Trigonal KNaAg2Se2 from first principles

The starting structure is a calculated one from the Alexandria database (agm004744218).

The geometry is from HSE06 (VASP, 450 eV cutoff) under symmetry constraints. Single-point runs followed with SCAN (GPAW). Values from r2SCAN (VASP) and the machine-learned potential PET-MAD-S 1.6 follow a separate relaxation.

Computing times, on virtual CPUs of a shared Intel Xeon server
Method | k-points | One run
HSE06 (VASP) | 4×4×2 | not given
r2SCAN (VASP) | 7×7×3 | not given
SCAN (GPAW) | 7×7×3 | 1.8 min on 2 CPUs
LMBJ (VASP) | 7×7×3 | not given
TPSSh (VASP) | 4×4×2 | not given
PET-MAD-S 1.6 | n/a | under 1 s on 1 CPU
One run is the wall time to compute the 6-atom cell from scratch, at fixed geometry with those k-points, plus any analysis of its bands, orbitals and charges, which differs between methods. Semilocal runs correct the energies, forces and stresses of HSE06 (VASP) for a coarse k-mesh, and a single run's time leaves them out.

The HSE06 k-mesh is coarse, which can put its gap about 0.05 eV off.

The crystal is trigonal (P-3m1). Its primitive cell in POSCAR format:
KNaAg2Se2
1.0
4.5349 0 0
-2.2675 3.9273 0
0 0 8.4624
Na K Se Ag
1 1 2 2
Direct
0 0 0.5
0 0 0
0.3333 0.6667 0.7267
0.6667 0.3333 0.2733
0.3333 0.6667 0.2925
0.6667 0.3333 0.7075

Property | Method and value
Band gap (eV) | HSE06 gives 0.92, r2SCAN gives 0.45, SCAN gives 0.30
Formation energy (eV/atom) | HSE06 gives −0.759, r2SCAN gives −0.770, PET-MAD-S 1.6 gives −0.779
Volume per atom (Å³) | HSE06 gives 25.12, r2SCAN gives 24.51, PET-MAD-S 1.6 gives 24.90
Bulk modulus (GPa) | PET-MAD-S 1.6 gives 33
Harmonic-mean electron mass (m_e) | r2SCAN gives 0.076
Harmonic-mean hole mass (m_e) | r2SCAN gives 0.15
Shear modulus (GPa) | PET-MAD-S 1.6 gives 16
Debye temperature from elasticity (K) | PET-MAD-S 1.6 gives 204

In HSE06 the valence edge is mainly Se p and Ag d; the conduction edge is mainly Ag s and Se s. LMBJ in the program VASP disagrees on the band gap, giving 1.28 eV. PBEsol+D3(BJ) in the program GPAW disagrees on the volume per atom, giving 21.92 Å³.

At 0 K, PBEsol in the program VASP finds no imaginary vibration at the zone centre.